Crystal record: HfZr4C4N (I4/mmm)

The starting structure is that of ZrC (Fm-3m), with 1/5 of the C replaced by N and 1/5 of the Zr replaced by Hf in one ordered arrangement.

We optimised the atoms and lattice with plane-wave r2SCAN in VASP, keeping the symmetry. For comparison we relaxed it with PBEsol (VASP), the machine-learned potential SevenNet-l3i5 and N12 (VASP).

Computing times, on virtual CPUs of a shared Intel Xeon server
Method | k-points | One run
r2SCAN (VASP) | 9×9×9 | 4 min on 2 CPUs
PBEsol (VASP) | 9×9×9 | 3.3 min on 1 CPU
N12 (VASP) | 9×9×9 | 3.2 min on 1 CPU
SCAN (VASP) | 9×9×9 | 5.4 min on 2 CPUs
HSE06 (VASP) | 10×10×10 | 2.4 h on 16 CPUs
SevenNet-l3i5 | n/a | under 1 s on 1 CPU
One run is the wall time to compute the 10-atom cell from scratch, at fixed geometry with those k-points, plus any analysis of its bands, orbitals and charges, which differs between methods. HSE06 (VASP) takes its exact exchange from every second k-point along each axis.

The formation energy's elemental references include diamond-cubic C. N12 is a nonseparable gradient functional of the Minnesota family, fitted to molecules and solids. The density of states is a broadened average over interpolated bands, and can be 20% or more from the value at the Fermi level itself.

data_HfZr4C4N
_symmetry_space_group_name_H-M 'I4/mmm'
_symmetry_Int_Tables_number 139
_cell_length_a 3.302
_cell_length_b 3.302
_cell_length_c 23.422
_cell_angle_alpha 90
_cell_angle_beta 90
_cell_angle_gamma 90
loop_
_atom_site_label
_atom_site_fract_x
_atom_site_fract_y
_atom_site_fract_z
C1 0 0 0.3009
C2 0 0 0.0966
N1 0 0 0.5
Zr1 0 0 0.2002
Zr2 0 0 0.3997
Hf1 0 0 0

Property | Method and value
Formation energy (eV/atom) | r2SCAN gives −1.300, PBEsol gives −1.177, SevenNet-l3i5 gives −1.086, N12 gives −1.053
Volume per atom (Å³) | r2SCAN gives 12.77, PBEsol gives 12.47, SevenNet-l3i5 gives 12.89, N12 gives 12.25
Bulk modulus (GPa) | SevenNet-l3i5 gives 232
Density of states at E_F (states/eV per atom) | r2SCAN gives 0.15, PBEsol gives 0.16, N12 gives 0.16

It has no band gap in r2SCAN, and the states at the Fermi level are mainly Zr d and C p. It has none in HSE06 either.

At 0 K, SevenNet-l3i5 finds no imaginary vibration in a supercell of 40 atoms.